Orthorhombic MgCoAu from first principles

The starting structure is that of MgPt2 (P-62m), with Pt replaced by equal parts of Co and Au in one ordered arrangement.

Structure relaxed by PBE in the program VASP. Also run on that structure: r2SCAN (our DFT code) and PBEsol (our DFT code). Relaxed separately: the machine-learned potential SevenNet-0.

Computing times, on virtual CPUs of a shared Intel Xeon (Granite Rapids) server
Method | k-points | One run
PBE (VASP) | 9×9×9 | not given
PBEsol (our DFT code) | 9×9×9 | 4.9 min on 1 CPU
r2SCAN (our DFT code) | 9×9×9 | 11 min on 1 CPU
SevenNet-0 | n/a | 1.8 s on 1 CPU
One run is the wall time to compute the 6-atom cell from scratch, at fixed geometry with those k-points, plus any analysis of its bands, orbitals and charges, which differs between methods.

A machine-learned potential finds that this structure, once disturbed, distorts and gains at least 88 meV per atom. The density of states is a broadened average over interpolated bands, and can be 20% or more from the value at the Fermi level itself. The spins were started parallel, and another order may lie lower.

Formation energy (eV/atom): PBE gives −0.043, SevenNet-0 gives −0.101
Spin moment per atom (μB): PBE gives 0.49, r2SCAN gives 0.61, PBEsol gives 0.49
Volume per atom (Å³): PBE gives 15.75, SevenNet-0 gives 15.70
Bulk modulus (GPa): SevenNet-0 gives 91
Density of states at E_F (states/eV per atom): PBE gives 0.69, r2SCAN gives 0.47, PBEsol gives 0.78

It has no band gap in PBE, and the states at the Fermi level are mainly Co d. The force field EAM disagrees on the bulk modulus, giving 122 GPa.

At 0 K, SevenNet-0 finds a vibration that is very soft or unstable.

data_MgCoAu
_symmetry_space_group_name_H-M 'Amm2'
_symmetry_Int_Tables_number 38
_cell_length_a 4.321
_cell_length_b 8.591
_cell_length_c 5.092
_cell_angle_alpha 90
_cell_angle_beta 90
_cell_angle_gamma 90
loop_
_atom_site_label
_atom_site_fract_x
_atom_site_fract_y
_atom_site_fract_z
Mg1 0.5 0.3348 0.0036
Co1 0.5 0 0.0521
Co2 0 0 0.2767
Au1 0 0.3364 0.332